Relaxed structures: SrCaCu10

One point defect at a time was put into SrCaCu10: Cu vacancy (site 1 of 3); Ca-on-Cu antisite (site 1 of 3); H interstitial. The perfect cell has 36 atoms. Its lattice was held, and the atoms relaxed.

SrCaCu10 (P6/mmm), relaxed in PBE:
{"group": "P6/mmm", "cell": {"a": 5.194, "c": 8.108}, "sites": [["Ca", "1a", 0, 0, 0], ["Cu", "2c", "1/3", "2/3", 0], ["Cu", "2d", "1/3", "2/3", 0.5], ["Cu", "6i", 0, 0.5, 0.2478], ["Sr", "1b", 0, 0, 0.5]]}

A neutral Cu vacancy (site 1 of 3) in SrCaCu10 (P6/mmm), 36-atom cell, relaxed in PBE:
{"group": "R32", "cell": {"a": 8.997, "c": 24.325}, "sites": [["Ca", "9d", 0, 0.6827, 0], ["Cu", "3b", 0, 0, 0.5], ["Cu", "6c", 0, 0, 0.1653], ["Cu", "6c", 0, 0, 0.3334], ["Cu", "9d", 0, 0.3472, 0], ["Cu", "9e", 0, 0.3329, 0.5], ["Cu", "18f", 0.0001, "1/6", 0.5839], ["Cu", "18f", 0.0002, 0.1664, 0.9184], ["Cu", "18f", 0.0004, 0.1662, 0.7497], ["Sr", "9e", 0, 0.6665, 0.5]]}

A neutral Ca-on-Cu antisite (site 1 of 3) in SrCaCu10 (P6/mmm), 36-atom cell, relaxed in PBE:
{"group": "R32", "cell": {"a": 8.997, "c": 24.325}, "sites": [["Ca", "3a", 0, 0, 0], ["Ca", "9d", 0, 0.6451, 0], ["Cu", "3b", 0, 0, 0.5], ["Cu", "6c", 0, 0, 0.169], ["Cu", "6c", 0, 0, 0.3323], ["Cu", "9d", 0, 0.3247, 0], ["Cu", "9e", 0, 0.3201, 0.5], ["Cu", "18f", 0.0005, 0.1728, 0.0888], ["Cu", "18f", 0.0026, 0.1698, 0.7491], ["Cu", "18f", 0.004, 0.1671, 0.5853], ["Sr", "9e", 0, 0.6633, 0.5]]}

A neutral H interstitial in SrCaCu10 (P6/mmm), 36-atom cell, relaxed in PBE:
37
Lattice="-7.7915 4.4984 0 -7.7915 -4.4984 0 -2.5972 4.4984 8.1084" pbc="T T T"
Ca -10.388 -0.026 0.02
Ca -5.195 -0.021 0.026
Cu -7.79 1.489 0.002
Cu -10.394 2.978 0.003
Cu -5.195 2.975 0
H -15.583 1.071 1.945
Cu -9.079 -2.307 2.001
Cu -12.956 -0.019 2.01
Cu -7.792 -0.001 2.015
Cu -2.627 -0.02 2.012
Cu -14.295 2.192 2.009
Cu -11.702 2.244 2.016
Cu -9.103 2.23 2.012
Cu -6.481 2.23 2.014
Cu -3.88 2.244 2.009
Sr -10.39 -0.015 4.039
Sr -12.985 4.48 4.043
Cu -7.796 -1.471 4.073
Cu -12.969 1.483 4.069
Cu -7.794 1.485 4.059
Cu -10.388 2.98 4.061
Cu -5.189 2.983 4.055
Sr -7.791 4.482 4.094
Cu -10.404 5.991 4.061
Cu -14.286 2.243 6.092
Cu -11.686 2.238 6.112
Cu -9.091 2.233 6.109
Cu -6.487 2.235 6.093
Cu -15.583 4.491 6.115
Cu -10.393 4.496 6.085
Cu -5.191 4.48 6.103
Cu -11.689 6.736 6.107
Cu -9.094 6.739 6.101
Cu -10.384 3.047 8.09
Ca -2.598 4.485 8.073
Cu -15.55 5.991 8.102
Cu -5.227 5.978 8.096
